Crystal record: K3GdF6 (P21/c)

The starting structure is Materials Project mp-13229.

VASP relaxed the atoms and the lattice in PBE+U, with PBE PAW potentials (F, K_sv, Gd), a 520 eV cutoff, Gaussian smearing of 0.05 eV, U = 6 eV on Gd f and 4×4×3 k-points along the computed cell's own vectors. The spins are collinear and spin–orbit coupling is left out, so no moment has an orbital part. An atom's moment is the part within a sphere round it, so the atoms' moments needn't add up to the cell's. In a test, a search of spin orders like the one below ended with antiparallel spins for three in four known antiferromagnets, and with parallel ones for seven in eight ferromagnets.

Computing times, on virtual CPUs of a shared server
Method | k-points | Work | Runs | Total CPU time
PBE+U (VASP) | 4×4×3 | 1 cell of 20 atoms, relaxed | 3 | 12 h
A total includes any relaxation, mostly from another method's geometry, and further runs for band edges, spin states, other properties or references, whose cells and meshes can differ.

The PBE+U formation energy is against the pure elements, each relaxed by the same method. It includes the fitted corrections of Wang et al. (2021) that the Materials Project uses: −0.462 eV for each F. In a test on known compounds, such values lay typically 0.05 eV per atom from measured enthalpies, and over 0.18 in one case of ten. It doesn't show whether the crystal is stable against other compounds.

Property | Method and value
Net spin moment of the 20-atom cell | PBE+U gives 14.00 μB
Formation energy | PBE+U gives −3.580 eV/atom
Volume | PBE+U gives 19.91 Å³ per atom

In PBE+U the state given has parallel spins, and a gap at the computed k-points. Its spins started with sizes of 7 μB on Gd. The crystal was first relaxed from a start with parallel spins, and one other pattern of signs was then tried at that geometry. The first state is the one given. The other had antiparallel spins that cancel, and lay within 1 meV per atom of Gd of it, above or below. So small a difference leaves the true order open. The relaxation kept the symmetry of the atoms and their starting spins. Any distortions of under 0.02 Å were then averaged out.

The crystal is monoclinic, P21/c (No. 14), with a = 6.446 Å, b = 6.689 Å, c = 11.174 Å, β = 124.3°. These and the sites are of the conventional cell, and the computed one has 20 atoms.

Element | Site | Position | Spin moment in PBE+U (μB)
F | 4e | 0.1022, 0.0658, 0.2241 | −0.01
F | 4e | 0.2509, 0.7298, 0.0784 | −0.01
F | 4e | 0.3330, 0.1801, 0.0522 | −0.01
K | 4e | 0.2757, 0.4486, 0.2574 | 0.00
K | 2d | 1/2, 0, 1/2 | 0.00
Gd | 2a | 0, 0, 0 | 6.83